KBaRu2O6 (Pmmm)

KBaRu2O6 was modelled from KBaTi2O6 (Pmm2; itself made from KTiO3 by substitution) by replacing Ti by Ru.

Method
We optimised the atoms and lattice with plane-wave PBEsol in our DFT code, keeping the symmetry. For comparison we relaxed it with the machine-learned potential MACE-MPA-0 and r2SCAN (our DFT code).

Computing times, on virtual CPUs of a shared Intel Xeon server
Method | k-points | One run
PBEsol (our DFT code) | 9×4×8 | 2.8 min on 1 CPU
r2SCAN (our DFT code) | 9×4×8 | 71 s on 2 CPUs
MACE-MPA-0 | n/a | under 1 s on 1 CPU
PBEsol+DMFT (w2dynamics) | 10×10×4 | not given
One run is the wall time to compute the 10-atom cell from scratch, at fixed geometry with those k-points, plus any analysis of its bands, orbitals and charges, which differs between methods. DMFT's k-points and times are for primitive cells, which can have fewer atoms, and one run covers its bands and all the iterations of its loop.

The relaxed crystal lies within 0.1 Å of the higher symmetry P4/mmm. In a test of crystals so near a higher symmetry, about one in twenty had stopped over 1 meV per atom short of its minimum. PBEsol often misses the gap of magnetic compounds like this one. The density of states is a broadened average over interpolated bands, and can be 20% or more from the value at the Fermi level itself. The spins were started parallel, and another order may lie lower.

Structure
The crystal is orthorhombic (Pmmm). Its primitive cell in POSCAR format:
KBaRu2O6
1.0
3.9348 0 0
0 7.8424 0
0 0 3.9123
O K Ru Ba
6 1 2 1
Direct
0.5 0.7556 0.5795
0 0 0.5795
0 0.7537 0.0795
0.5 0.2444 0.5795
0 0.5 0.5795
0 0.2463 0.0795
0.5 0.5 0.0795
0 0.7423 0.5795
0 0.2577 0.5795
0.5 0 0.0795

Stability
At 0 K, PBEsol finds no imaginary vibration at the zone centre.

Properties
Property | Method and value
Formation energy (eV/atom) | PBEsol gives −1.563, MACE-MPA-0 gives −1.589
Spin moment per atom (μB) | PBEsol gives 0.23, r2SCAN gives 0.49
Volume per atom (Å³) | PBEsol gives 12.07, MACE-MPA-0 gives 12.90
Bulk modulus (GPa) | PBEsol gives 180, MACE-MPA-0 gives 158
Density of states at E_F (states/eV per atom) | PBEsol gives 0.73, r2SCAN gives 0.28
Shear modulus (GPa) | PBEsol gives 81, MACE-MPA-0 gives 63

It has no band gap in PBEsol, and the states at the Fermi level are mainly Ru d and O p. The hybrid HSE06 in our DFT code has no result, as its relaxation didn't settle in 14 steps. The hybrid HSE06 in the program VASP has no result, as it failed a test of convergence. Dynamical mean-field theory (PBEsol+DMFT in w2dynamics; U = 4.8 eV and J = 0.62 eV on Ru d; a static U of 8 eV on O p) describes the paramagnet at 600 K. Such results depend on U and J, and some true Mott insulators stay metals. The paramagnet is a metal whose quasiparticles are damped, so its mass enhancement is rough. It has a mass enhancement of 2.2 and unscreened d moments of up to 1.1 μB.